In2PtAg (P4/mmm)

In2PtAg was built from Mg2PtAg (Pmm2) by replacing Mg by In.

We optimised the atoms and lattice with plane-wave r2SCAN in our DFT code, keeping the symmetry. For comparison we relaxed it with PBEsol (our DFT code).

Computing times, on virtual CPUs of a shared AMD EPYC server
Method | k-points | One run
r2SCAN (our DFT code) | 13×8×8 | 49 s on 1 CPU
r2SCAN (VASP) | 13×8×8 | not given
PBEsol (our DFT code) | 13×8×8 | 36 s on 1 CPU
LAK (VASP) | 13×8×8 | not given
SCAN+rVV10 (VASP) | 13×8×8 | not given
HSE06 (our DFT code) | 11×7×7 | 68 s on 4 CPUs
HISS+SOC (our DFT code) | 11×7×7 | 1.7 min on 16 CPUs
One run is the wall time to compute the 4-atom cell from scratch, at fixed geometry with those k-points, plus any analysis of its bands, orbitals and charges, which differs between methods.

The cell's proportions changed by 26% as it relaxed. The plasma energy is the unscreened one, from the bands' slopes on the Fermi surface, which was sampled on a fine grid of its own, and not on the k-mesh. It is not the plasmon's energy, which is shifted by transitions between bands. Among metals that have been measured, Drude fits to optical data mostly come within 10% of such values for simple and noble metals. They are up to about 40% lower for transition metals and their compounds, and lower still for strongly correlated ones. The mean over directions is a root mean square. Spin-orbit coupling can matter with Pt: in tests on metals with 5d elements, it lowered the plasma energy by 5% typically and 17% at most. The product ρλ of resistivity and mean free path follows from the Fermi surface alone, which was sampled on a fine grid of its own, and not on the k-mesh. It assumes one mean free path λ for all electrons, and gives neither ρ nor λ by itself. The smaller it is, the less resistivity a thin film's or wire's surfaces add. As a guide to real films it is rough: among metals that have been measured, fits to resistivity against thickness match it for some, and are larger for most, at times tenfold. The mean over directions is a harmonic one. Spin-orbit coupling can matter with Pt: in tests on W and Pt, it raised ρλ by 10 to 25%.

Property | Method and value
Formation energy (eV/atom) | r2SCAN gives −0.214, PBEsol gives −0.184
Volume per atom (Å³) | r2SCAN gives 18.65, PBEsol gives 18.26
Drude plasma energy (mean over directions), in eV | r2SCAN gives 7.24, PBEsol gives 7.03
Resistivity times mean free path, ρλ (mean over directions), in 10⁻¹⁶ Ω m² | r2SCAN gives 11.58, PBEsol gives 11.78

It has no band gap in r2SCAN. It has none in HSE06 or HISS+SOC either.

At 0 K, the machine-learned potential SevenNet-l3i5 finds it unstable, with imaginary vibration at the zone centre (down to 29i cm⁻¹).

The crystal is tetragonal (P4/mmm). Its primitive cell in POSCAR format:
In2PtAg
1.0
3.7037 0 0
0 4.4879 0
0 0 4.4879
In Ag Pt
2 1 1
Direct
0 0 0.993
0 0.5 0.493
0.5 0.5 0.993
0.5 0 0.493